Relaxed structures: TiVC

Films of TiVC with (110) faces were cut to different thicknesses. Each has the bulk's composition, and bare surfaces. The in-plane lattice was held at the bulk's, and all atoms relaxed.

TiVC (I41md), relaxed in PBEsol (VASP):
{"group": "I4_1md", "cell": {"a": 6.014, "c": 7.756}, "sites": [["C", "8b", 0, 0.258, 0.8704], ["Ti", "8b", 0, 0.2623, 0.1378], ["V", "8b", 0, 0.23, 0.6168]]}

The (110) surface of TiVC (I41md), 4.3 Å film, relaxed in r2SCAN (VASP):
12
Lattice="5.7804 -0.0793 0 -0.6106 5.7487 0 0 0 15.2964" pbc="T T F"
C 4.393 -0.039 6.362
C 4.057 2.828 6.505
Ti 2.759 1.239 6.585
Ti 2.457 4.144 6.605
V 5.514 1.513 6.776
V 5.235 4.394 6.808
V 1 5.63 8.52
V 3.894 5.616 8.488
Ti 3.9 2.828 8.692
Ti 0.98 2.862 8.711
C 2.443 4.3 8.791
C -0.443 4.371 8.935

The (110) surface of TiVC (I41md), 4.3 Å film, relaxed in PBEsol (VASP):
12
Lattice="5.7551 0.0001 0 -0.5292 5.7307 0 0 0 15.2964" pbc="T T F"
C 4.379 0.013 6.397
C 4.09 2.872 6.507
Ti 2.767 1.308 6.606
Ti 2.511 4.195 6.62
V 5.524 1.549 6.798
V 5.279 4.414 6.801
V 1.035 5.643 8.498
V 3.91 5.663 8.495
Ti 1.048 2.875 8.691
Ti 3.946 2.886 8.676
C 2.483 4.336 8.789
C -0.39 4.361 8.899

The (110) surface of TiVC (I41md), 6.4 Å film, relaxed in r2SCAN (VASP):
18
Lattice="5.7804 -0.0793 0 -0.6106 5.7487 0 0 0 17.4226" pbc="T T F"
C 3.808 5.675 6.421
Ti 2.761 1.212 6.547
C 4.063 2.796 6.459
Ti 2.459 4.149 6.616
V 5.538 1.47 6.746
V 5.251 4.325 6.766
V 4.497 0.01 8.606
Ti 0.982 2.837 8.738
Ti 3.872 2.798 8.685
C -0.465 4.394 8.738
C 2.425 4.355 8.685
V 1.606 0.049 8.816
V 2.647 1.51 10.676
V 2.361 4.365 10.657
Ti -0.431 4.189 10.806
Ti -0.13 1.252 10.876
C 1.173 2.835 10.964
C 0.918 5.714 11.002

The (110) surface of TiVC (I41md), 6.4 Å film, relaxed in PBEsol (VASP):
18
Lattice="5.7551 0.0001 0 -0.5292 5.7307 0 0 0 17.4226" pbc="T T F"
C 4.094 2.848 6.492
C 3.864 5.722 6.463
Ti 2.771 1.289 6.61
Ti 2.515 4.204 6.635
V 5.542 1.51 6.799
V 5.285 4.368 6.786
V 4.437 0.052 8.62
Ti 1.043 2.856 8.729
Ti 3.92 2.856 8.694
C 2.468 4.372 8.68
C 5.346 4.372 8.742
V 1.559 0.052 8.803
V 2.664 1.51 10.624
V 2.408 4.368 10.636
Ti -0.107 1.289 10.812
Ti -0.363 4.204 10.788
C 1.216 2.848 10.931
C 0.986 5.722 10.96

The (110) surface of TiVC (I41md), 8.5 Å film, relaxed in r2SCAN (VASP):
24
Lattice="5.7804 -0.0793 0 -0.6106 5.7487 0 0 0 19.5488" pbc="T T F"
C 4.069 2.772 6.446
C 3.814 5.647 6.406
Ti 2.768 1.196 6.536
Ti 2.466 4.129 6.614
V 5.258 4.295 6.716
V 5.548 1.439 6.769
V 4.498 -0.013 8.559
Ti 3.883 2.778 8.665
C -0.45 4.378 8.693
C 2.451 4.354 8.727
V 1.604 -0.011 8.796
Ti 1.032 2.843 8.755
C 1.525 0.007 10.822
Ti 5.321 4.124 10.794
V 2.427 4.431 10.753
Ti 5.604 1.208 10.884
C 1.206 2.869 10.855
V 2.769 1.564 10.99
V 4.118 2.743 12.78
V 1.208 2.796 12.833
Ti 1.299 0.001 12.935
Ti 4.132 -0.047 13.013
C 5.581 1.392 13.103
C 2.687 1.482 13.142

The (110) surface of TiVC (I41md), 8.5 Å film, relaxed in PBEsol (VASP):
24
Lattice="5.7551 0.0001 0 -0.5292 5.7307 0 0 0 19.5488" pbc="T T F"
C 4.108 2.821 6.5
C 3.877 5.691 6.466
Ti 2.784 1.272 6.618
Ti 2.53 4.178 6.654
V 5.558 1.476 6.843
V 5.298 4.337 6.759
V 4.444 0.028 8.597
Ti 3.933 2.832 8.692
C -0.393 4.351 8.722
C 2.502 4.369 8.741
Ti 1.097 2.86 8.754
V 1.036 5.723 8.791
C 1.507 0.027 10.807
C 1.226 2.874 10.827
Ti 5.36 4.22 10.795
V 2.461 4.424 10.758
Ti 5.601 1.312 10.857
V 2.762 1.562 10.952
V 4.101 2.805 12.706
V 1.218 2.809 12.79
Ti 1.315 0.039 12.894
Ti 4.153 0.024 12.931
C 5.573 1.484 13.048
C 2.698 1.518 13.082
